Relaxed structures: CaMg2Ag4

In CaMg2Ag4, a fraction x of the Ca atoms was replaced by Sr. Every composition used one cell of 14 atoms with 2 of these sites, and the atoms and the lattice relaxed.

CaMg2Ag4 (I4/mmm), relaxed in r2SCAN (VASP):
{"group": "I4/mmm", "cell": {"a": 7.103, "c": 5.625}, "sites": [["Ag", "8h", 0.1962, 0.1962, 0.5], ["Ca", "2a", 0, 0, 0], ["Mg", "4d", 0, 0.5, 0.25]]}

CaMg2Ag4 (I4/mmm), relaxed in MS-B86bl (VASP):
{"group": "I4/mmm", "cell": {"a": 7.144, "c": 5.654}, "sites": [["Ag", "8h", 0.1953, 0.1953, 0.5], ["Ca", "2a", 0, 0, 0], ["Mg", "4d", 0, 0.5, 0.25]]}

SrCaMg4Ag8 (P4/mmm), relaxed in PBEsol (VASP):
{"group": "P4/mmm", "cell": {"a": 7.107, "c": 5.6}, "sites": [["Ag", "4j", 0.3076, 0.3076, 0], ["Ag", "4k", 0.1969, 0.1969, 0.5], ["Ca", "1d", 0.5, 0.5, 0.5], ["Mg", "4i", 0, 0.5, 0.2503], ["Sr", "1a", 0, 0, 0]]}

SrCaMg4Ag8 (P4/mmm), relaxed in MS-B86bl (VASP):
{"group": "P4/mmm", "cell": {"a": 7.205, "c": 5.694}, "sites": [["Ag", "4j", 0.3084, 0.3084, 0], ["Ag", "4k", 0.1966, 0.1966, 0.5], ["Ca", "1d", 0.5, 0.5, 0.5], ["Mg", "4i", 0, 0.5, 0.2504], ["Sr", "1a", 0, 0, 0]]}

SrMg2Ag4 (I4/mmm), relaxed in PBEsol (VASP):
{"group": "I4/mmm", "cell": {"a": 7.159, "c": 5.64}, "sites": [["Ag", "8h", 0.1932, 0.1932, 0.5], ["Mg", "4d", 0, 0.5, 0.25], ["Sr", "2a", 0, 0, 0]]}

SrMg2Ag4 (I4/mmm), relaxed in MS-B86bl (VASP):
{"group": "I4/mmm", "cell": {"a": 7.261, "c": 5.741}, "sites": [["Ag", "8h", 0.1925, 0.1925, 0.5], ["Mg", "4d", 0, 0.5, 0.25], ["Sr", "2a", 0, 0, 0]]}
